Relaxed structures: WSeTe

The amount of Ga in a sheet of WSeTe was varied, by putting it in place of one W atom in cells of 48, 24 and 12 atoms. In each cell the atoms and the in-plane lattice relaxed.

A sheet of WSeTe, relaxed in r2SCAN:
6
Lattice="6.2431 0 0 0 3.3747 0 0 0 16.8048" pbc="T T F"
Se 1.062 1.687 6.537
Te 4.248 0 6.875
W 0.462 0 8.3
W 2.664 1.687 8.504
Te 5.122 1.687 9.93
Se 2.064 0 10.268

A sheet of WSeTe, relaxed in PBEsol:
6
Lattice="6.2089 0 0 0 3.3042 0 0 0 16.8048" pbc="T T F"
Se 1.065 1.652 6.529
Te 4.244 0 6.87
W 0.453 0 8.305
W 2.656 1.652 8.5
Te 5.074 1.652 9.935
Se 2.044 0 10.276

A sheet of WSeTe, relaxed in r2SCAN+SOC:
6
Lattice="6.2413 0 0 0 3.3822 0 0 0 16.8048" pbc="T T F"
Se 1.061 1.691 6.537
Te 4.244 0 6.878
W 0.463 0 8.3
W 2.663 1.691 8.504
Te 5.123 1.691 9.927
Se 2.064 0 10.268

A sheet of WSeTe, relaxed in HISS:
6
Lattice="6.1889 0 0 0 3.3486 0 0 0 16.8048" pbc="T T F"
Se 1.062 1.674 6.553
Te 4.214 0 6.895
W 0.46 0 8.299
W 2.639 1.674 8.506
Te 5.074 1.674 9.91
Se 2.037 0 10.252

A sheet of WSeTe, relaxed in HSE06:
6
Lattice="6.2113 0 0 0 3.3501 0 0 0 16.8048" pbc="T T F"
Se 1.065 1.675 6.542
Te 4.233 0 6.887
W 0.46 0 8.299
W 2.65 1.675 8.506
Te 5.088 1.675 9.918
Se 2.045 0 10.263

Ga substituting for W in a sheet of WSeTe, 6.25% Ga, relaxed in r2SCAN:
48
Lattice="0 -13.6263 0 12.5637 6.8131 0 0 0 16.8048" pbc="T T F"
Se 1.099 -8.453 6.523
Se 7.363 -8.512 6.527
Se 1.099 -5.174 6.523
Se 7.363 -5.115 6.527
Se 7.326 -1.685 6.56
Se 7.326 1.685 6.56
Se 1.09 -11.837 6.692
Te 10.364 -6.813 6.724
Se 1.09 -1.789 6.692
Te 4.336 -10.136 6.806
Te 4.317 -6.813 6.839
Te 4.336 -3.49 6.806
Te 10.577 -3.348 6.907
Te 4.168 0 6.927
Te 10.545 0 6.909
Te 10.577 3.348 6.907
W 0.472 -10.039 8.342
W 0.487 -6.813 8.311
W 6.78 -6.813 8.289
W 0.472 -3.587 8.342
W 6.776 -3.428 8.288
W 6.71 0 8.325
W 6.776 3.428 8.288
W 2.77 -11.577 8.432
Ga 12.543 -6.813 8.39
W 2.77 -2.049 8.432
W 2.716 -8.456 8.503
W 8.991 -8.529 8.477
W 2.716 -5.17 8.503
W 8.991 -5.098 8.477
W 8.942 -1.683 8.526
W 8.942 1.683 8.526
Te 5.199 -8.49 9.925
Te 5.199 -5.137 9.925
Te 5.177 -1.764 9.928
Se 2.141 0 9.859
Te 5.177 1.764 9.928
Te 11.422 -4.955 9.974
Te 11.413 -1.65 10.007
Te 11.413 1.65 10.007
Te 11.422 4.955 9.974
Se 8.424 -6.813 10.227
Se 2.055 -10.109 10.302
Se 2.084 -6.813 10.284
Se 2.055 -3.517 10.302
Se 8.37 -3.407 10.252
Se 8.325 0 10.282
Se 8.37 3.407 10.252

Ga substituting for W in a sheet of WSeTe, 6.25% Ga, relaxed in PBEsol:
48
Lattice="0 -13.2519 0 12.5177 6.6259 0 0 0 16.8048" pbc="T T F"
Se 7.349 -8.266 6.512
Se 1.127 -8.216 6.539
Se 1.127 -5.036 6.539
Se 7.349 -4.985 6.512
Se 7.299 -1.642 6.552
Se 7.299 1.642 6.552
Se 1.124 -11.499 6.658
Te 10.319 -6.626 6.668
Se 1.124 -1.753 6.658
Te 4.339 -9.834 6.794
Te 4.319 -6.626 6.843
Te 4.339 -3.418 6.794
Te 10.569 -3.255 6.892
Te 4.168 0 6.948
Te 10.528 0 6.899
Te 10.569 3.255 6.892
W 0.443 -6.626 8.347
W 6.749 -6.626 8.296
W 6.743 -3.35 8.291
Ga 0.089 0 8.27
W 6.672 0 8.332
W 6.743 3.35 8.291
W 2.773 -11.232 8.438
W 0.449 -9.771 8.36
W 0.449 -3.481 8.36
W 2.773 -2.02 8.438
W 8.975 -8.274 8.46
W 2.72 -8.22 8.522
W 2.72 -5.032 8.522
W 8.975 -4.978 8.46
W 8.905 -1.643 8.521
W 8.905 1.643 8.521
Te 5.135 -1.726 9.941
Se 2.129 0 9.869
Te 5.135 1.726 9.941
Te 5.155 -8.247 9.952
Te 5.155 -5.005 9.952
Te 11.372 -4.847 9.956
Te 11.328 -1.611 10.024
Te 11.328 1.611 10.024
Te 11.372 4.847 9.956
Se 8.387 -6.626 10.238
Se 2.006 -9.836 10.328
Se 2.024 -6.626 10.315
Se 2.006 -3.416 10.328
Se 8.331 -3.33 10.257
Se 8.277 0 10.293
Se 8.331 3.33 10.257

Ga substituting for W in a sheet of WSeTe, 6.25% Ga, relaxed in HSE06:
48
Lattice="0 -13.5419 0 12.4878 6.7709 0 0 0 16.8048" pbc="T T F"
Se 7.333 -8.456 6.53
Se 1.094 -8.402 6.524
Se 1.094 -5.14 6.524
Se 7.333 -5.086 6.53
Se 7.284 -1.676 6.564
Se 7.284 1.676 6.564
Se 1.093 -11.754 6.684
Se 1.093 -1.788 6.684
Te 4.317 -10.069 6.814
Te 10.338 -6.771 6.759
Te 4.317 -3.473 6.814
Te 4.299 -6.771 6.85
Te 10.516 -3.328 6.917
Te 4.135 0 6.944
Te 10.485 0 6.917
Te 10.516 3.328 6.917
W 0.465 -9.979 8.337
W 0.485 -6.771 8.302
W 6.742 -6.771 8.287
W 0.465 -3.563 8.337
W 6.732 -3.413 8.285
W 6.66 0 8.323
W 6.732 3.413 8.285
W 2.746 -11.508 8.425
W 2.746 -2.033 8.425
W 8.94 -8.477 8.481
W 2.696 -8.403 8.5
W 2.696 -5.139 8.5
W 8.94 -5.065 8.481
W 8.887 -1.673 8.523
Ga 0 0 8.466
W 8.887 1.673 8.523
Te 5.161 -8.437 9.909
Te 5.161 -5.105 9.909
Te 5.138 -1.758 9.911
Se 2.155 0 9.885
Te 5.138 1.758 9.911
Te 11.34 -4.906 9.98
Te 11.336 -1.635 9.986
Te 11.336 1.635 9.986
Te 11.34 4.906 9.98
Se 8.369 -6.771 10.224
Se 8.31 -3.385 10.244
Se 8.31 3.385 10.244
Se 2.035 -10.045 10.291
Se 2.065 -6.771 10.275
Se 2.035 -3.496 10.291
Se 8.263 0 10.272

Ga substituting for W in a sheet of WSeTe, 12.5% Ga, relaxed in r2SCAN:
24
Lattice="-6.3235 6.8857 0 -6.3235 -6.8857 0 0 0 16.8048" pbc="T T F"
Se -5.277 -1.642 6.546
Se -5.277 1.642 6.546
Se -5.19 -5.1 6.691
Te -2.225 0 6.69
Se -5.19 5.1 6.691
Te -8.267 -3.496 6.848
Te -8.267 3.496 6.848
Te -8.427 0 6.966
W -5.814 -3.288 8.324
W -5.856 0 8.347
W -5.814 3.288 8.324
W -9.84 -2.057 8.437
Ga -12.634 0 8.354
W -9.84 2.057 8.437
W -3.594 -1.646 8.493
W -3.594 1.646 8.493
Se -10.475 0 9.85
Te -7.442 -5.051 9.962
Te -7.437 -1.742 10.004
Te -7.437 1.742 10.004
Te -7.442 5.051 9.962
Se -4.243 -3.34 10.282
Se -4.205 0 10.278
Se -4.243 3.34 10.282

Ga substituting for W in a sheet of WSeTe, 12.5% Ga, relaxed in PBEsol:
24
Lattice="-6.285 6.708 0 -6.285 -6.708 0 0 0 16.8048" pbc="T T F"
Se -5.122 -4.955 6.65
Se -5.233 -1.592 6.558
Se -5.233 1.592 6.558
Se -5.122 4.955 6.65
Te -2.227 0 6.671
Te -8.197 -3.43 6.828
Te -8.197 3.43 6.828
Te -8.366 0 6.987
W -5.798 -3.215 8.334
Ga -12.468 0 8.259
W -5.798 3.215 8.334
W -9.772 -2.03 8.438
W -5.85 0 8.378
W -9.772 2.03 8.438
W -3.559 -1.597 8.506
W -3.559 1.597 8.506
Se -10.405 0 9.854
Te -7.41 -4.945 9.962
Te -7.426 -1.71 10.024
Te -7.426 1.71 10.024
Te -7.41 4.945 9.962
Se -4.255 -3.253 10.303
Se -4.209 0 10.307
Se -4.255 3.253 10.303

Ga substituting for W in a sheet of WSeTe, 12.5% Ga, relaxed in HSE06:
24
Lattice="-6.2906 6.8289 0 -6.2906 -6.8289 0 0 0 16.8048" pbc="T T F"
Se -5.242 -1.627 6.551
Se -5.242 1.627 6.551
Se -5.145 -5.047 6.674
Te -2.197 0 6.706
Se -5.145 5.047 6.674
Te -8.218 -3.473 6.853
Te -8.218 3.473 6.853
Te -8.385 0 6.987
W -5.79 -3.266 8.32
W -5.83 0 8.346
W -5.79 3.266 8.32
W -9.793 -2.04 8.436
Ga -12.537 0 8.371
W -9.793 2.04 8.436
W -3.579 -1.634 8.495
W -3.579 1.634 8.495
Se -10.408 0 9.869
Te -7.416 -5.01 9.955
Te -7.409 -1.733 9.991
Te -7.409 1.733 9.991
Te -7.416 5.01 9.955
Se -4.237 -3.312 10.277
Se -4.197 0 10.275
Se -4.237 3.312 10.277

Ga substituting for W in a sheet of WSeTe, 25% Ga, relaxed in r2SCAN:
12
Lattice="0 -7.1281 0 6.4051 3.5641 0 0 0 16.8048" pbc="T T F"
Te 4.354 -3.564 6.647
Se 1.075 -5.396 6.772
Se 1.075 -1.732 6.772
Te 4.323 0 6.897
W 0.484 -3.564 8.295
W 2.914 -5.002 8.353
W 2.914 -2.127 8.353
Ga 0.125 0 8.658
Se 2.248 0 9.838
Te 5.221 -1.637 10.013
Te 5.221 1.637 10.013
Se 2.097 -3.564 10.217

Ga substituting for W in a sheet of WSeTe, 25% Ga, relaxed in PBEsol:
12
Lattice="0 -7.0161 0 6.3238 3.508 0 0 0 16.8048" pbc="T T F"
Se 1.057 -5.309 6.745
Te 4.311 -3.508 6.668
Se 1.057 -1.707 6.745
Te 4.254 0 6.91
W 0.456 -3.508 8.309
W 2.865 -4.936 8.367
W 2.865 -2.08 8.367
Ga 0.167 0 8.605
Se 2.261 0 9.869
Te 5.15 -1.618 10.005
Te 5.15 1.618 10.005
Se 2.054 -3.508 10.236

Ga substituting for W in a sheet of WSeTe, 25% Ga, relaxed in r2SCAN+SOC:
12
Lattice="0 -7.1424 0 6.4169 3.5712 0 0 0 16.8048" pbc="T T F"
Te 4.351 -3.571 6.638
Se 1.074 -5.404 6.775
Se 1.074 -1.738 6.775
Te 4.328 0 6.921
W 0.486 -3.571 8.303
W 2.922 -5.008 8.354
W 2.922 -2.135 8.354
Ga 0.133 0 8.643
Se 2.255 0 9.834
Te 5.234 -1.651 10.004
Te 5.234 1.651 10.004
Se 2.1 -3.571 10.222

Ga substituting for W in a sheet of WSeTe, 25% Ga, relaxed in HISS:
12
Lattice="0 -7.0079 0 6.3935 3.5039 0 0 0 16.8048" pbc="T T F"
Te 4.361 -3.504 6.677
Se 1.091 -5.309 6.766
Se 1.091 -1.699 6.766
Te 4.32 0 6.929
W 0.484 -3.504 8.282
W 2.906 -4.92 8.351
W 2.906 -2.088 8.351
Ga 0.164 0 8.658
Se 2.237 0 9.854
Te 5.187 -1.605 10
Te 5.187 1.605 10
Se 2.063 -3.504 10.194

Ga substituting for W in a sheet of WSeTe, 25% Ga, relaxed in HSE06:
12
Lattice="0 -7.0565 0 6.3812 3.5283 0 0 0 16.8048" pbc="T T F"
Te 4.354 -3.528 6.675
Se 1.081 -5.337 6.753
Se 1.081 -1.72 6.753
Te 4.297 0 6.916
W 0.474 -3.528 8.29
W 2.893 -4.957 8.355
W 2.893 -2.1 8.355
Ga 0.16 0 8.651
Se 2.259 0 9.861
Te 5.187 -1.617 10.004
Te 5.187 1.617 10.004
Se 2.067 -3.528 10.211
